Relaxed structures: Ni3In2Sb2

Films of Ni3In2Sb2 with (001) faces were cut to different thicknesses. Each has the bulk's composition, and bare surfaces. Indices refer to the conventional cell of the ordered crystal (C2/m). The in-plane lattice was held at the bulk's, and all atoms relaxed.

The (001) surface of Ni3In2Sb2 (C2/m), 5.1 Å film, relaxed in PBE (VASP):
7
Lattice="6.4509 0.0021 0 -1.3144 3.9005 0 0 0 16.5223" pbc="T T F"
Sb 1.424 2.652 6.749
Ni 3.568 1.202 6.882
In 4.5 3.688 7.029
Ni 1.654 0.557 8.261
In 3.945 1.329 9.494
Ni 4.877 3.815 9.64
Sb 0.57 2.364 9.774

The (001) surface of Ni3In2Sb2 (C2/m), 10.3 Å film, relaxed in PBE (VASP):
14
Lattice="6.4509 0.0021 0 -1.3144 3.9005 0 0 0 21.6704" pbc="T T F"
Sb 1.407 2.646 6.581
Ni 3.521 1.186 6.772
In 4.495 3.686 7.138
Ni 1.622 0.547 8.283
In 3.997 1.347 9.256
Sb 0.639 2.387 9.827
Ni 4.896 3.821 10.027
Ni 5.204 1.754 11.643
Sb 3.009 3.186 11.844
In 0.966 0.326 12.414
Ni 3.34 1.126 13.387
In 5.604 1.888 14.533
Ni 1.442 0.486 14.898
Sb 2.242 2.927 15.09

The (001) surface of Ni3In2Sb2 (C2/m), 15.4 Å film, relaxed in PBE (VASP):
21
Lattice="6.4509 0.0021 0 -1.3144 3.9005 0 0 0 26.8186" pbc="T T F"
Sb 1.416 2.649 6.614
Ni 3.533 1.191 6.782
In 4.509 3.691 7.117
Ni 1.633 0.55 8.275
In 4.032 1.359 9.252
Sb 0.652 2.391 9.822
Ni 4.929 3.833 10.052
Ni 5.214 1.757 11.668
Sb 2.991 3.18 11.758
In 0.996 0.336 12.456
Ni 3.308 1.115 13.409
In 5.621 1.894 14.362
Sb 2.311 2.951 15.061
Ni 1.403 0.473 15.15
Ni 0.373 2.297 16.767
Sb 4.651 3.739 16.996
In 2.585 0.871 17.566
Ni 4.984 1.679 18.544
In 0.794 2.439 19.701
Ni 3.084 1.039 20.036
Sb 3.887 3.481 20.204
